Relaxed structures: TiNbCN

One point defect at a time was put into TiNbCN: N-on-C antisite (next to 4 Nb and 1 Ti); N vacancy (next to 5 Ti); Nb vacancy (next to 4 C and 1 N). The perfect cell has 36 atoms. Its lattice was held, and the atoms relaxed.

A neutral N-on-C antisite (next to 4 Nb and 1 Ti) in TiNbCN (P-6m2), 36-atom cell, relaxed in r2SCAN:
{"group": "P31m", "cell": {"a": 6.265, "c": 12.945}, "sites": [["C", "1a", 0, 0, 0.1791], ["C", "2b", "1/3", "2/3", 0.1794], ["C", "2b", "1/3", "2/3", 0.5255], ["C", "3c", 0, 0.3328, 0.3529], ["N", "1a", 0, 0, 0.5258], ["N", "1a", 0, 0, 0.8528], ["N", "2b", "1/3", "2/3", 0.8524], ["N", "3c", 0, 0.3321, 0.6926], ["N", "3c", 0, 0.3337, 0.012], ["Nb", "1a", 0, 0, 0.3509], ["Nb", "2b", "1/3", "2/3", 0.3529], ["Nb", "3c", 0, 0.3301, 0.5252], ["Nb", "3c", 0, 0.3334, 0.1803], ["Ti", "1a", 0, 0, 0.013], ["Ti", "1a", 0, 0, 0.6938], ["Ti", "2b", "1/3", "2/3", 0.013], ["Ti", "2b", "1/3", "2/3", 0.6917], ["Ti", "3c", 0, 0.3336, 0.8519]]}

A neutral N-on-C antisite (next to 4 Nb and 1 Ti) in TiNbCN (P-6m2), 36-atom cell, relaxed in PBEsol:
{"group": "P31m", "cell": {"a": 6.235, "c": 12.833}, "sites": [["C", "1a", 0, 0, 0.8206], ["C", "2b", "1/3", "2/3", 0.4746], ["C", "2b", "1/3", "2/3", 0.8204], ["C", "3c", 0, 0.667, 0.6472], ["N", "1a", 0, 0, 0.1473], ["N", "1a", 0, 0, 0.4744], ["N", "2b", "1/3", "2/3", 0.1475], ["N", "3c", 0, 0.6663, 0.9877], ["N", "3c", 0, 0.6675, 0.3076], ["Nb", "1a", 0, 0, 0.6485], ["Nb", "2b", "1/3", "2/3", 0.6472], ["Nb", "3c", 0, 0.6666, 0.8199], ["Nb", "3c", 0, 0.6702, 0.4747], ["Ti", "1a", 0, 0, 0.3067], ["Ti", "1a", 0, 0, 0.9871], ["Ti", "2b", "1/3", "2/3", 0.3082], ["Ti", "2b", "1/3", "2/3", 0.9871], ["Ti", "3c", 0, 0.6664, 0.148]]}

A neutral N-on-C antisite (next to 4 Nb and 1 Ti) in TiNbCN (P-6m2), 36-atom cell, relaxed in r2SCAN+SOC:
{"group": "P31m", "cell": {"a": 6.265, "c": 12.946}, "sites": [["C", "1a", 0, 0, 0.1791], ["C", "2b", "1/3", "2/3", 0.1794], ["C", "2b", "1/3", "2/3", 0.5255], ["C", "3c", 0, 0.3328, 0.3529], ["N", "1a", 0, 0, 0.5258], ["N", "1a", 0, 0, 0.8528], ["N", "2b", "1/3", "2/3", 0.8524], ["N", "3c", 0, 0.3321, 0.6926], ["N", "3c", 0, 0.3337, 0.012], ["Nb", "1a", 0, 0, 0.3509], ["Nb", "2b", "1/3", "2/3", 0.3529], ["Nb", "3c", 0, 0.3301, 0.5252], ["Nb", "3c", 0, 0.3334, 0.1803], ["Ti", "1a", 0, 0, 0.013], ["Ti", "1a", 0, 0, 0.6938], ["Ti", "2b", "1/3", "2/3", 0.013], ["Ti", "2b", "1/3", "2/3", 0.6917], ["Ti", "3c", 0, 0.3336, 0.852]]}

A neutral N vacancy (next to 5 Ti) in TiNbCN (P-6m2), 36-atom cell, relaxed in r2SCAN:
{"group": "P-62m", "cell": {"a": 6.265, "c": 12.945}, "sites": [["C", "2e", 0, 0, 0.1737], ["C", "3f", 0, 0.3328, 0], ["C", "4h", "1/3", "2/3", 0.1733], ["N", "2d", "1/3", "2/3", 0.5], ["N", "6i", 0, 0.3272, 0.3416], ["Nb", "1a", 0, 0, 0], ["Nb", "2c", "1/3", "2/3", 0], ["Nb", "6i", 0, 0.335, 0.1738], ["Ti", "2e", 0, 0, 0.3354], ["Ti", "3g", 0, 0.3478, 0.5], ["Ti", "4h", "1/3", "2/3", 0.3403]]}

A neutral N vacancy (next to 5 Ti) in TiNbCN (P-6m2), 36-atom cell, relaxed in PBEsol:
{"group": "P-62m", "cell": {"a": 6.235, "c": 12.833}, "sites": [["C", "2e", 0, 0, 0.3266], ["C", "3g", 0, 0.6671, 0.5], ["C", "4h", "1/3", "2/3", 0.327], ["N", "2c", "1/3", "2/3", 0], ["N", "6i", 0, 0.673, 0.1587], ["Nb", "1b", 0, 0, 0.5], ["Nb", "2d", "1/3", "2/3", 0.5], ["Nb", "6i", 0, 0.6651, 0.3262], ["Ti", "2e", 0, 0, 0.165], ["Ti", "3f", 0, 0.651, 0], ["Ti", "4h", "1/3", "2/3", 0.1598]]}

A neutral N vacancy (next to 5 Ti) in TiNbCN (P-6m2), 36-atom cell, relaxed in r2SCAN+SOC:
{"group": "P-62m", "cell": {"a": 6.265, "c": 12.946}, "sites": [["C", "2e", 0, 0, 0.1737], ["C", "3f", 0, 0.3328, 0], ["C", "4h", "1/3", "2/3", 0.1733], ["N", "2d", "1/3", "2/3", 0.5], ["N", "6i", 0, 0.3273, 0.3415], ["Nb", "1a", 0, 0, 0], ["Nb", "2c", "1/3", "2/3", 0], ["Nb", "6i", 0, 0.3349, 0.1738], ["Ti", "2e", 0, 0, 0.3355], ["Ti", "3g", 0, 0.3478, 0.5], ["Ti", "4h", "1/3", "2/3", 0.3402]]}

A neutral Nb vacancy (next to 4 C and 1 N) in TiNbCN (P-6m2), 36-atom cell, relaxed in r2SCAN:
{"group": "P31m", "cell": {"a": 6.265, "c": 12.945}, "sites": [["C", "1a", 0, 0, 0.3514], ["C", "2b", "1/3", "2/3", 0.3543], ["C", "3c", 0, 0.6574, 0.526], ["C", "3c", 0, 0.6673, 0.1806], ["N", "1a", 0, 0, 0.0115], ["N", "1a", 0, 0, 0.6973], ["N", "2b", "1/3", "2/3", 0.012], ["N", "2b", "1/3", "2/3", 0.6915], ["N", "3c", 0, 0.6667, 0.8513], ["Nb", "1a", 0, 0, 0.1755], ["Nb", "2b", "1/3", "2/3", 0.1827], ["Nb", "2b", "1/3", "2/3", 0.5251], ["Nb", "3c", 0, 0.6732, 0.3564], ["Ti", "1a", 0, 0, 0.8553], ["Ti", "2b", "1/3", "2/3", 0.8501], ["Ti", "3c", 0, 0.6639, 0.0135], ["Ti", "3c", 0, 0.6767, 0.6863]]}

A neutral Nb vacancy (next to 4 C and 1 N) in TiNbCN (P-6m2), 36-atom cell, relaxed in PBEsol:
{"group": "P31m", "cell": {"a": 6.235, "c": 12.833}, "sites": [["C", "1a", 0, 0, 0.6475], ["C", "2b", "1/3", "2/3", 0.6458], ["C", "3c", 0, 0.3326, 0.8194], ["C", "3c", 0, 0.3399, 0.4744], ["N", "1a", 0, 0, 0.3039], ["N", "1a", 0, 0, 0.9882], ["N", "2b", "1/3", "2/3", 0.3088], ["N", "2b", "1/3", "2/3", 0.9877], ["N", "3c", 0, 0.333, 0.1486], ["Nb", "1a", 0, 0, 0.824], ["Nb", "2b", "1/3", "2/3", 0.4749], ["Nb", "2b", "1/3", "2/3", 0.8177], ["Nb", "3c", 0, 0.3275, 0.6443], ["Ti", "1a", 0, 0, 0.1449], ["Ti", "2b", "1/3", "2/3", 0.1497], ["Ti", "3c", 0, 0.3239, 0.3128], ["Ti", "3c", 0, 0.3358, 0.9865]]}

A neutral Nb vacancy (next to 4 C and 1 N) in TiNbCN (P-6m2), 36-atom cell, relaxed in r2SCAN+SOC:
{"group": "P31m", "cell": {"a": 6.265, "c": 12.946}, "sites": [["C", "1a", 0, 0, 0.3514], ["C", "2b", "1/3", "2/3", 0.3543], ["C", "3c", 0, 0.6574, 0.526], ["C", "3c", 0, 0.6673, 0.1806], ["N", "1a", 0, 0, 0.0115], ["N", "1a", 0, 0, 0.6973], ["N", "2b", "1/3", "2/3", 0.012], ["N", "2b", "1/3", "2/3", 0.6914], ["N", "3c", 0, 0.6667, 0.8513], ["Nb", "1a", 0, 0, 0.1755], ["Nb", "2b", "1/3", "2/3", 0.1827], ["Nb", "2b", "1/3", "2/3", 0.5251], ["Nb", "3c", 0, 0.6732, 0.3564], ["Ti", "1a", 0, 0, 0.8554], ["Ti", "2b", "1/3", "2/3", 0.8501], ["Ti", "3c", 0, 0.6639, 0.0135], ["Ti", "3c", 0, 0.6767, 0.6863]]}
